Relaxed structures: AgCuSn2

In AgCuSn2, every Sn atom was replaced by Ge, In or Sb. Each began in the structure of AgCuSn2, and the atoms and the lattice relaxed within its symmetry.

AgCuSn2 (P-3m1), relaxed in WC (GPAW):
{"group": "P-3m1", "cell": {"a": 4.211, "c": 5.319}, "sites": [["Ag", "1b", 0, 0, 0.5], ["Cu", "1a", 0, 0, 0], ["Sn", "2d", "1/3", "2/3", 0.2168]]}

AgCuSn2 (P-3m1), relaxed in PBE (CP2K):
{"group": "P-3m1", "cell": {"a": 4.325, "c": 5.462}, "sites": [["Ag", "1b", 0, 0, 0.5], ["Cu", "1a", 0, 0, 0], ["Sn", "2d", "1/3", "2/3", 0.2152]]}

AgCuGe2 (P-3m1), relaxed in WC (GPAW):
{"group": "P-3m1", "cell": {"a": 3.879, "c": 5.27}, "sites": [["Ag", "1b", 0, 0, 0.5], ["Cu", "1a", 0, 0, 0], ["Ge", "2d", "1/3", "2/3", 0.2003]]}

AgCuGe2 (P-3m1), relaxed in PBE (CP2K):
{"group": "P-3m1", "cell": {"a": 3.948, "c": 5.408}, "sites": [["Ag", "1b", 0, 0, 0.5], ["Cu", "1a", 0, 0, 0], ["Ge", "2d", "1/3", "2/3", 0.1978]]}

AgCuIn2 (P-3m1), relaxed in WC (GPAW):
{"group": "P-3m1", "cell": {"a": 4.191, "c": 5.301}, "sites": [["Ag", "1b", 0, 0, 0.5], ["Cu", "1a", 0, 0, 0], ["In", "2d", "1/3", "2/3", 0.2198]]}

AgCuIn2 (P-3m1), relaxed in PBE (CP2K):
{"group": "P-3m1", "cell": {"a": 4.299, "c": 5.406}, "sites": [["Ag", "1b", 0, 0, 0.5], ["Cu", "1a", 0, 0, 0], ["In", "2d", "1/3", "2/3", 0.218]]}

AgCuSb2 (P-3m1), relaxed in WC (GPAW):
{"group": "P-3m1", "cell": {"a": 4.258, "c": 5.358}, "sites": [["Ag", "1b", 0, 0, 0.5], ["Cu", "1a", 0, 0, 0], ["Sb", "2d", "1/3", "2/3", 0.2195]]}

AgCuSb2 (P-3m1), relaxed in r2SCAN (our DFT code):
{"group": "P-3m1", "cell": {"a": 4.275, "c": 5.465}, "sites": [["Ag", "1b", 0, 0, 0.5], ["Cu", "1a", 0, 0, 0], ["Sb", "2d", "1/3", "2/3", 0.2118]]}

AgCuSb2 (P-3m1), relaxed in PBE (CP2K):
{"group": "P-3m1", "cell": {"a": 4.351, "c": 5.508}, "sites": [["Ag", "1b", 0, 0, 0.5], ["Cu", "1a", 0, 0, 0], ["Sb", "2d", "1/3", "2/3", 0.2166]]}

AgCuGe2 (P-3m1), held on the lattice of AgCuSn2, relaxed in PBEsol (our DFT code):
{"group": "P-3m1", "cell": {"a": 4.206, "c": 5.308}, "sites": [["Ag", "1b", 0, 0, 0.5], ["Cu", "1a", 0, 0, 0], ["Ge", "2d", "1/3", "2/3", 0.1783]]}

AgCuGe2 (P-3m1), held on the lattice of AgCuSn2, relaxed in WC (GPAW):
{"group": "P-3m1", "cell": {"a": 4.211, "c": 5.32}, "sites": [["Ag", "1b", 0, 0, 0.5], ["Cu", "1a", 0, 0, 0], ["Ge", "2d", "1/3", "2/3", 0.181]]}

AgCuGe2 (P-3m1), held on the lattice of AgCuSn2, relaxed in PBE (CP2K):
{"group": "P-3m1", "cell": {"a": 4.325, "c": 5.462}, "sites": [["Ag", "1b", 0, 0, 0.5], ["Cu", "1a", 0, 0, 0], ["Ge", "2d", "1/3", "2/3", 0.1715]]}
